Relaxed structures: Zn2SeTe

One point defect at a time was put into strained Zn2SeTe: Te-on-Se antisite; Te vacancy; Se interstitial. The perfect cell has 28 atoms. Its lattice was held, and the atoms relaxed.

Zn2SeTe (R3m), under +0.5% of biaxial strain in the (0001) plane ({111} on the underlying cubic axes), relaxed in PBEsol (VASP):
{"group": "R3m", "cell": {"a": 4.166, "c": 20.221}, "sites": [["Se", "3a", 0, 0, 0.1257], ["Te", "3a", 0, 0, 0.6245], ["Zn", "3a", 0, 0, 0.0051], ["Zn", "3a", 0, 0, 0.4947]]}

Zn2SeTe (R3m), under +0.5% of biaxial strain in the (0001) plane ({111} on the underlying cubic axes), relaxed in LDA (CP2K):
{"group": "R3m", "cell": {"a": 4.166, "c": 19.957}, "sites": [["Se", "3a", 0, 0, 0.126], ["Te", "3a", 0, 0, 0.6249], ["Zn", "3a", 0, 0, 0.0048], ["Zn", "3a", 0, 0, 0.4943]]}

A neutral Te-on-Se antisite in Zn2SeTe (R3m), under +0.5% of biaxial strain in the (0001) plane ({111} on the underlying cubic axes), 28-atom cell, relaxed in PBEsol (VASP):
{"group": "R3", "cell": {"a": 11.021, "c": 20.221}, "sites": [["Se", "9b", 0.0448, 0.8103, 0.7931], ["Se", "9b", 0.1442, 0.4316, 0.1251], ["Te", "3a", 0, 0, 0.1254], ["Te", "3a", 0, 0, 0.6248], ["Te", "9b", 0.0487, 0.8082, 0.2923], ["Te", "9b", 0.1406, 0.4256, 0.6235], ["Zn", "3a", 0, 0, 0.4949], ["Zn", "3a", 0, 0, 0.9977], ["Zn", "9b", 0.0481, 0.8106, 0.6729], ["Zn", "9b", 0.0503, 0.8, 0.163], ["Zn", "9b", 0.1403, 0.4278, 0.4944], ["Zn", "9b", 0.144, 0.4287, 0.0047]]}

A neutral Te-on-Se antisite in Zn2SeTe (R3m), under +0.5% of biaxial strain in the (0001) plane ({111} on the underlying cubic axes), 28-atom cell, relaxed in LDA (CP2K):
{"group": "R3", "cell": {"a": 11.021, "c": 19.957}, "sites": [["Se", "9b", 0.0449, 0.8104, 0.7935], ["Se", "9b", 0.1443, 0.4316, 0.1255], ["Te", "3a", 0, 0, 0.1259], ["Te", "3a", 0, 0, 0.6252], ["Te", "9b", 0.0487, 0.8081, 0.2928], ["Te", "9b", 0.1406, 0.4258, 0.6239], ["Zn", "3a", 0, 0, 0.4944], ["Zn", "3a", 0, 0, 0.9973], ["Zn", "9b", 0.0483, 0.8108, 0.6726], ["Zn", "9b", 0.0501, 0.7996, 0.1626], ["Zn", "9b", 0.1404, 0.4277, 0.4939], ["Zn", "9b", 0.144, 0.4288, 0.0043]]}

A neutral Te vacancy in Zn2SeTe (R3m), under +0.5% of biaxial strain in the (0001) plane ({111} on the underlying cubic axes), 28-atom cell, relaxed in PBEsol (VASP):
{"group": "R3", "cell": {"a": 11.021, "c": 20.221}, "sites": [["Se", "3a", 0, 0, 0.8425], ["Se", "9b", 0.0488, 0.8162, 0.5063], ["Se", "9b", 0.142, 0.4271, 0.8385], ["Te", "9b", 0.064, 0.8045, 0.0076], ["Te", "9b", 0.1459, 0.4108, 0.3435], ["Zn", "3a", 0, 0, 0.1823], ["Zn", "3a", 0, 0, 0.7206], ["Zn", "9b", 0.0308, 0.8681, 0.3861], ["Zn", "9b", 0.0443, 0.8046, 0.8771], ["Zn", "9b", 0.1477, 0.4313, 0.2142], ["Zn", "9b", 0.1488, 0.4214, 0.7151]]}

A neutral Te vacancy in Zn2SeTe (R3m), under +0.5% of biaxial strain in the (0001) plane ({111} on the underlying cubic axes), 28-atom cell, relaxed in LDA (CP2K):
{"group": "R3", "cell": {"a": 11.021, "c": 19.957}, "sites": [["Se", "3a", 0, 0, 0.8426], ["Se", "9b", 0.0485, 0.8164, 0.5065], ["Se", "9b", 0.1426, 0.4278, 0.839], ["Te", "9b", 0.0633, 0.8042, 0.0077], ["Te", "9b", 0.1451, 0.411, 0.3439], ["Zn", "3a", 0, 0, 0.1837], ["Zn", "3a", 0, 0, 0.7202], ["Zn", "9b", 0.031, 0.8682, 0.3859], ["Zn", "9b", 0.0443, 0.8045, 0.8765], ["Zn", "9b", 0.1472, 0.431, 0.2138], ["Zn", "9b", 0.1487, 0.4226, 0.715]]}

A neutral Se interstitial in Zn2SeTe (R3m), under +0.5% of biaxial strain in the (0001) plane ({111} on the underlying cubic axes), 28-atom cell, relaxed in PBEsol (VASP):
29
Lattice="-4.1657 4.8102 6.7403 -6.2486 -1.2025 -6.7403 -2.0829 -6.0127 6.7403" pbc="T T T"
Se -4.059 -0.17 -2.576
Se -8.29 0.027 -2.577
Se -6.262 -3.523 -2.47
Zn -4.16 0.068 -0.176
Zn -8.354 0.066 -0.149
Zn -6.321 -3.571 -0.042
Te -6.244 -1.114 0.736
Te -8.412 -4.81 0.787
Te -2.137 -1.182 0.84
Te -8.515 2.35 1.025
Zn -8.176 -5.058 3.342
Zn -5.885 -1.015 3.288
Zn -10.669 -0.964 3.4
Zn -4.091 2.462 3.408
Zn -4.203 -4.781 3.471
Zn -1.995 -1.119 3.455
Zn -8.27 2.261 3.59
Se -7.107 -2.909 4.121
Se -3.98 -2.386 4.187
Se -6.129 1.219 4.205
Se -9.41 -2.612 4.608
Zn -4.257 -2.37 6.609
Zn -6.238 1.218 6.634
Zn -8.579 -2.348 6.903
Te -6.35 -3.55 7.55
Te -4.166 0.025 7.57
Te -8.364 0.093 7.608
Se -6.353 -1.183 10.921
Zn -6.314 -1.204 13.352

A neutral Se interstitial in Zn2SeTe (R3m), under +0.5% of biaxial strain in the (0001) plane ({111} on the underlying cubic axes), 28-atom cell, relaxed in LDA (CP2K):
29
Lattice="-4.1657 4.8102 6.6522 -6.2486 -1.2025 -6.6522 -2.0829 -6.0127 6.6522" pbc="T T T"
Se -4.063 -0.162 -2.548
Se -8.298 0.018 -2.542
Se -6.264 -3.526 -2.443
Zn -4.16 0.07 -0.162
Zn -8.354 0.059 -0.13
Zn -6.32 -3.566 -0.032
Te -6.239 -1.113 0.725
Te -8.408 -4.808 0.777
Te -2.135 -1.179 0.825
Te -8.506 2.353 0.999
Zn -8.189 -5.064 3.318
Zn -5.875 -1.008 3.264
Zn -4.199 -4.786 3.427
Zn -1.998 -1.125 3.423
Zn -10.675 -0.967 3.369
Zn -4.098 2.459 3.374
Zn -8.279 2.274 3.549
Se -7.1 -2.907 4.037
Se -3.98 -2.39 4.129
Se -6.137 1.229 4.142
Se -9.399 -2.622 4.519
Zn -4.25 -2.369 6.536
Zn -6.243 1.225 6.552
Zn -8.571 -2.354 6.794
Te -6.347 -3.547 7.444
Te -4.173 0.028 7.464
Te -8.366 0.085 7.49
Se -6.353 -1.184 10.774
Zn -6.313 -1.2 13.189
